Relaxed structures: RuGe

The crystal structure of RuGe was changed from P213 to wurtzite, Pnma or NiAs type. The composition was held, and the atoms and the lattice relaxed within each structure's symmetry.

RuGe (P213), relaxed in MS2 (GPAW):
{"group": "P2_13", "cell": {"a": 4.824}, "sites": [["Ge", "4a", 0.162, 0.838, 0.338], ["Ru", "4a", 0.1314, 0.6314, 0.8686]]}

RuGe (P63/mmc), started as wurtzite, unstable to distortion according to a learned potential, relaxed in r2SCAN (VASP):
{"group": "P6_3/mmc", "cell": {"a": 4.173, "c": 4.874}, "sites": [["Ge", "2c", "1/3", "2/3", 0.25], ["Ru", "2d", "1/3", "2/3", 0.75]]}

RuGe (Pnma), relaxed in r2SCAN (VASP):
{"group": "Pnma", "cell": {"a": 5.929, "b": 3.074, "c": 6.463}, "sites": [["Ge", "4c", 0.1906, 0.25, 0.4441], ["Ru", "4c", 0.0084, 0.25, 0.8028]]}

RuGe (Pnma), relaxed in PBEsol (VASP):
{"group": "Pnma", "cell": {"a": 5.951, "b": 3.026, "c": 6.433}, "sites": [["Ge", "4c", 0.1902, 0.25, 0.4456], ["Ru", "4c", 0.009, 0.25, 0.8048]]}

RuGe (P63/mmc), started as NiAs type, unstable to distortion according to a learned potential, relaxed in r2SCAN (VASP):
{"group": "P6_3/mmc", "cell": {"a": 3.437, "c": 6.012}, "sites": [["Ge", "2c", "1/3", "2/3", 0.25], ["Ru", "2a", 0, 0, 0]]}

RuGe (P63/mmc), started as NiAs type, unstable to distortion according to a learned potential, relaxed in MS2 (GPAW):
{"group": "P6_3/mmc", "cell": {"a": 3.409, "c": 6.016}, "sites": [["Ge", "2c", "1/3", "2/3", 0.25], ["Ru", "2a", 0, 0, 0]]}
